Crystal record: BeCdSnSiP4 (I-4)

BeCdSnSiP4 was derived from BeCdSn2P4 (I-4) by replacing 50% of the Sn by Si in an ordered pattern.

How was it computed?
The geometry is from r2SCAN (our DFT code, 500 eV cutoff) under symmetry constraints. Single-point runs followed with the hybrid HSE06 (our DFT code). Values from PBEsol (our DFT code) follow a separate relaxation.

Computing times, on virtual CPUs of a shared AMD EPYC server
Method | k-points | One run
r2SCAN (our DFT code) | 6×6×6 | 62 s on 1 CPU
PBEsol (our DFT code) | 6×6×6 | 42 s on 1 CPU
r2SCAN+D3(BJ) (our DFT code) | 6×6×6 | 44 s on 1 CPU
TASK (VASP) | 6×6×6 | not given
HSE06 (our DFT code) | 4×4×4 | 66 s on 1 CPU
CAM-B3LYP (our DFT code) | 4×4×4 | 2.1 min on 1 CPU
One run is the wall time to compute the 8-atom cell from scratch, at fixed geometry with those k-points, plus any analysis of its bands, orbitals and charges, which differs between methods.

The formation energy's elemental references include orthorhombic P.

Where are the atoms?
The crystal is tetragonal (I-4). Its primitive cell in POSCAR format:
BeCdSnSiP4
1.0
-2.734 2.734 5.5512
2.734 -2.734 5.5512
2.734 2.734 -5.5512
Be P Cd Si Sn
1 4 1 1 1
Direct
0 0 0
0.6477 0.1424 0.0024
0.8576 0.8599 0.5053
0.1401 0.6454 0.9976
0.3546 0.3523 0.4947
0.25 0.75 0.5
0.5 0.5 0
0.75 0.25 0.5

What does the calculation predict?
Property | r2SCAN | HSE06 | PBEsol
Band gap (eV) | 1.07 | 1.52 | 0.67
Formation energy (eV/atom) | −0.238 | n/a | −0.173
Volume per atom (Å³) | 20.75 | n/a | 20.39
Mean static permittivity | 12.1 | n/a | 13.5
Bulk modulus (GPa) | n/a | n/a | 79
Harmonic-mean electron mass (m_e) | 0.307 | n/a | 0.294

In r2SCAN the gap is indirect; the valence edge is mainly P p; the conduction edge is mainly P p and Sn s. CAM-B3LYP typically makes a semiconductor's gap 2.5 eV too wide. The hybrid CAM-B3LYP in our DFT code disagrees on the band gap, giving 4.12 eV.

What is known of its stability?
At 0 K, r2SCAN finds no imaginary vibration at the zone centre. Its r2SCAN energy of mixing from BeCdSn2P4 and BeCdSi2P4 in the I-4 structure is +31 meV/atom.